Relaxed structures: FeNiP

One point defect at a time was put into FeNiP: Ni-on-Fe antisite; Ni vacancy; Fe-on-Ni antisite. The perfect cell has 27 atoms. Its lattice was held, and the atoms relaxed.

A neutral Ni-on-Fe antisite in FeNiP (P-62m), 27-atom cell, spin-polarized, relaxed in PBEsol:
27
Lattice="2.8518 4.9394 -3.3664 2.8518 -4.9394 -3.3664 -5.7035 0 -3.3664" pbc="T T T"
P -0.028 -0.049 -8.408
Ni 1.467 0.004 -6.752
Ni -0.73 1.272 -6.752
Ni -0.744 -1.288 -6.691
P 2.87 1.642 -6.712
P -0.013 3.307 -6.712
P 0.009 0.015 -5.056
Fe 1.147 1.986 -5.056
Ni -1.723 -2.985 -5.041
Fe 1.157 -1.978 -5.046
Fe -2.291 0.013 -5.046
Fe 3.411 -0.016 -5.046
Fe -1.719 2.946 -5.046
P 2.835 -1.64 -3.371
Ni -0.739 -1.281 -3.402
Ni 1.462 0.012 -3.37
Ni -0.72 1.272 -3.37
P -2.838 1.636 -3.371
P 2.853 1.653 -3.379
P 0.005 3.297 -3.379
Ni 2.119 3.671 -3.374
Ni 2.133 -3.672 -3.345
Ni -4.246 0.011 -3.345
Fe 1.134 -1.953 -1.694
Fe -2.259 0.005 -1.694
P 0.004 0.008 -1.685
Fe 1.148 1.989 -1.682

A neutral Ni vacancy in FeNiP (P-62m), 27-atom cell, spin-polarized, relaxed in PBEsol:
26
Lattice="2.8518 4.9394 -3.3664 2.8518 -4.9394 -3.3664 -5.7035 0 -3.3664" pbc="T T T"
P -0.016 -0.027 -8.383
P -0.064 -3.141 -6.727
P -2.688 -1.626 -6.727
Ni 1.447 -0.015 -6.728
Ni -0.737 1.246 -6.728
P 2.854 1.643 -6.733
P -0.004 3.293 -6.733
Fe -1.69 -2.927 -5.078
Fe 1.081 -2.004 -5.099
Fe -2.276 -0.066 -5.099
P -0.03 -0.051 -5.087
Fe 3.444 -0.051 -5.015
Fe 1.138 1.971 -5.05
Fe -1.766 2.957 -5.015
Ni 2.131 -3.636 -3.357
Ni -0.732 -1.268 -3.357
Ni -4.214 0.027 -3.357
Ni 1.47 -0.033 -3.385
Ni -0.764 1.256 -3.385
P 2.845 1.639 -3.366
P -0.003 3.283 -3.366
Ni 2.125 3.68 -3.37
Fe 1.143 -1.984 -1.673
Fe -2.29 -0.002 -1.673
P 0.015 0.026 -1.685
Fe 1.164 2.017 -1.649

A neutral Fe-on-Ni antisite in FeNiP (P-62m), 27-atom cell, spin-polarized, relaxed in PBEsol:
27
Lattice="2.8518 4.9394 -3.3664 2.8518 -4.9394 -3.3664 -5.7035 0 -3.3664" pbc="T T T"
P -0.015 -0.026 -8.407
P 0.003 -3.263 -6.725
P -2.827 -1.629 -6.725
Fe -0.736 -1.274 -6.733
Ni 1.467 -0.019 -6.732
Ni -0.749 1.261 -6.732
P 2.857 1.641 -6.725
P -0.007 3.295 -6.725
P -0.019 -0.033 -5.059
Fe 3.412 0.008 -5.068
Fe 1.134 1.964 -5.051
Fe -1.699 2.959 -5.068
Fe -1.707 -2.956 -5.018
Fe 1.153 -1.988 -5.034
Fe -2.298 0.005 -5.034
Ni 2.135 -3.659 -3.358
Ni -4.236 0.019 -3.358
Ni 1.462 -0.004 -3.375
Ni -0.735 1.264 -3.375
P 2.842 1.644 -3.386
P 0.003 3.284 -3.386
Ni 2.122 3.675 -3.383
Ni -0.735 -1.274 -3.349
Fe 1.163 -1.971 -1.678
Fe -2.289 0.021 -1.678
P 0.005 0.008 -1.683
Fe 1.147 1.987 -1.713
